Computed properties of HfTiSe4 (Cmmm)

The starting structure is that of TiO2 (P4_2/mnm), with half of the Ti replaced by Hf and O replaced by Se in one ordered arrangement.

Method
PBEsol: plane-wave DFT (VASP), gave the structure
PET-OMat-S: machine-learned potential, relaxed for itself

Computing times, on virtual CPUs of a shared Intel Xeon server
Method | k-points | One run
PBEsol (VASP) | 6×6×10 | not given
MS2 (GPAW) | 6×6×10 | 2.9 min on 6 CPUs
HSEsol (VASP) | 3×3×5 | not given
PET-OMat-S | n/a | under 1 s on 1 CPU
One run is the wall time to compute the 6-atom cell from scratch, at fixed geometry with those k-points, plus any analysis of its bands, orbitals and charges, which differs between methods.

A machine-learned potential finds that this structure, once disturbed, distorts and gains at least 17 meV per atom. The density of states is a broadened average over interpolated bands, and can be 20% or more from the value at the Fermi level itself.

Structure
The crystal is orthorhombic (Cmmm). Its primitive cell in fractional coordinates:
a, b, c = 6.255, 6.255, 3.62 Å; α, β, γ = 90°, 90°, 90.58°
Ti 0 0 0.5
Se 0.2927 0.7073 0.5
Se 0.8053 0.8053 0
Se 0.1947 0.1947 0
Se 0.7073 0.2927 0.5
Hf 0.5 0.5 0

Properties
Property | Method and value
Formation energy (eV/atom) | PBEsol gives −1.071, PET-OMat-S gives −1.058
Volume per atom (Å³) | PBEsol gives 23.61, PET-OMat-S gives 24.72
Density of states at E_F (states/eV per atom) | PBEsol gives 0.15

It has no band gap in PBEsol, and the states at the Fermi level are mainly Se p and Ti d.

Stability
At 0 K, PET-OMat-S finds it unstable against strain.